Relaxed structures: Na3VO4

In strained Na3VO4, one V atom in 4 was replaced by Mo, Sn or Hf. All runs used one cell of 32 atoms, in which the atoms and the lattice normal to the strained plane relaxed.

Na3VO4 (I-42m), under +2.4% of biaxial strain in the (001) plane, relaxed in r2SCAN:
{"group": "I-42m", "cell": {"a": 5.119, "c": 9.111}, "sites": [["Na", "2b", 0, 0, 0.5], ["Na", "4d", 0, 0.5, 0.25], ["O", "8i", 0.1965, 0.1965, 0.1059], ["V", "2a", 0, 0, 0]]}

Mo substituting for V in Na3VO4 (I-42m), under +2.4% of biaxial strain in the (001) plane, 1 in 4, spin-polarized, relaxed in PBEsol:
{"group": "I-4m2", "cell": {"a": 7.239, "c": 18.316}, "sites": [["Mo", "2a", 0, 0, 0], ["Na", "4e", 0, 0, 0.2511], ["Na", "4f", 0, 0.5, 0.5092], ["Na", "16j", 0.2454, 0.2511, 0.3754], ["O", "8i", 0, 0.1949, 0.5537], ["O", "8i", 0, 0.2205, 0.0477], ["O", "8i", 0, 0.3029, 0.3022], ["O", "8i", 0, 0.3038, 0.8033], ["V", "2b", 0, 0, 0.5], ["V", "2c", 0, 0.5, 0.25], ["V", "2d", 0, 0.5, 0.75]]}

Mo substituting for V in Na3VO4 (I-42m), under +2.4% of biaxial strain in the (001) plane, 1 in 4, spin-polarized, relaxed in r2SCAN:
{"group": "I-4m2", "cell": {"a": 7.239, "c": 18.207}, "sites": [["Mo", "2a", 0, 0, 0], ["Na", "4e", 0, 0, 0.2511], ["Na", "4f", 0, 0.5, 0.5085], ["Na", "16j", 0.2451, 0.2513, 0.3753], ["O", "8i", 0, 0.1948, 0.5539], ["O", "8i", 0, 0.221, 0.0485], ["O", "8i", 0, 0.3026, 0.3023], ["O", "8i", 0, 0.3038, 0.8035], ["V", "2b", 0, 0, 0.5], ["V", "2c", 0, 0.5, 0.25], ["V", "2d", 0, 0.5, 0.75]]}

Sn substituting for V in Na3VO4 (I-42m), under +2.4% of biaxial strain in the (001) plane, 1 in 4, spin-polarized, relaxed in PBEsol:
{"group": "I-4m2", "cell": {"a": 7.239, "c": 18.831}, "sites": [["Na", "4e", 0, 0, 0.2445], ["Na", "4f", 0, 0.5, 0.0022], ["Na", "16j", 0.2445, 0.2457, 0.3726], ["O", "8i", 0, 0.1949, 0.5523], ["O", "8i", 0, 0.222, 0.0599], ["O", "8i", 0, 0.3016, 0.3002], ["O", "8i", 0, 0.3048, 0.8021], ["Sn", "2a", 0, 0, 0], ["V", "2b", 0, 0, 0.5], ["V", "2c", 0, 0.5, 0.25], ["V", "2d", 0, 0.5, 0.75]]}

Sn substituting for V in Na3VO4 (I-42m), under +2.4% of biaxial strain in the (001) plane, 1 in 4, spin-polarized, relaxed in r2SCAN:
{"group": "I-4m2", "cell": {"a": 7.239, "c": 18.767}, "sites": [["Na", "4e", 0, 0, 0.2441], ["Na", "4f", 0, 0.5, 0.0039], ["Na", "16j", 0.2437, 0.2443, 0.6281], ["O", "8i", 0, 0.1957, 0.5521], ["O", "8i", 0, 0.2179, 0.0617], ["O", "8i", 0, 0.3013, 0.3003], ["O", "8i", 0, 0.3048, 0.8022], ["Sn", "2a", 0, 0, 0], ["V", "2b", 0, 0, 0.5], ["V", "2c", 0, 0.5, 0.25], ["V", "2d", 0, 0.5, 0.75]]}

Hf substituting for V in Na3VO4 (I-42m), under +2.4% of biaxial strain in the (001) plane, 1 in 4, spin-polarized, relaxed in PBEsol:
{"group": "I-4m2", "cell": {"a": 7.239, "c": 18.854}, "sites": [["Hf", "2a", 0, 0, 0], ["Na", "4e", 0, 0, 0.2448], ["Na", "4f", 0, 0.5, 0.0035], ["Na", "16j", 0.2436, 0.246, 0.3724], ["O", "8i", 0, 0.1951, 0.5522], ["O", "8i", 0, 0.2198, 0.0594], ["O", "8i", 0, 0.3014, 0.3001], ["O", "8i", 0, 0.3048, 0.8021], ["V", "2b", 0, 0, 0.5], ["V", "2c", 0, 0.5, 0.25], ["V", "2d", 0, 0.5, 0.75]]}

Hf substituting for V in Na3VO4 (I-42m), under +2.4% of biaxial strain in the (001) plane, 1 in 4, spin-polarized, relaxed in r2SCAN:
{"group": "I-4m2", "cell": {"a": 7.239, "c": 18.736}, "sites": [["Hf", "2a", 0, 0, 0], ["Na", "4e", 0, 0, 0.245], ["Na", "4f", 0, 0.5, 0.0012], ["Na", "16j", 0.2429, 0.2455, 0.372], ["O", "8i", 0, 0.1952, 0.5525], ["O", "8i", 0, 0.2216, 0.0587], ["O", "8i", 0, 0.3012, 0.3002], ["O", "8i", 0, 0.3047, 0.8024], ["V", "2b", 0, 0, 0.5], ["V", "2c", 0, 0.5, 0.25], ["V", "2d", 0, 0.5, 0.75]]}
